Relaxed structures: ZrTe2

Biaxial strain was applied to ZrTe2 in the (0001) plane. Positive strain is tensile. The atoms and the rest of the lattice relaxed, so that the only stress is the imposed one.

ZrTe2 (P-3m1), -2% biaxial strain in the (0001) plane, relaxed in PBE+D3(BJ) (GPAW):
{"group": "P-3m1", "cell": {"a": 3.786, "c": 6.579}, "sites": [["Te", "2d", "1/3", "2/3", 0.2825], ["Zr", "1a", 0, 0, 0]]}

ZrTe2 (P-3m1), -1% biaxial strain in the (0001) plane, relaxed in PBE+D3(BJ) (GPAW):
{"group": "P-3m1", "cell": {"a": 3.825, "c": 6.544}, "sites": [["Te", "2d", "1/3", "2/3", 0.2813], ["Zr", "1a", 0, 0, 0]]}

ZrTe2 (P-3m1), +2% biaxial strain in the (0001) plane, relaxed in PBE+D3(BJ) (GPAW):
{"group": "P-3m1", "cell": {"a": 3.941, "c": 6.457}, "sites": [["Te", "2d", "1/3", "2/3", 0.2767], ["Zr", "1a", 0, 0, 0]]}

ZrTe2 (P-3m1), +2% biaxial strain in the (0001) plane, other dimensions held, relaxed in PBE+D3(BJ) (GPAW):
{"group": "P-3m1", "cell": {"a": 3.941, "c": 6.513}, "sites": [["Te", "2d", "1/3", "2/3", 0.275], ["Zr", "1a", 0, 0, 0]]}
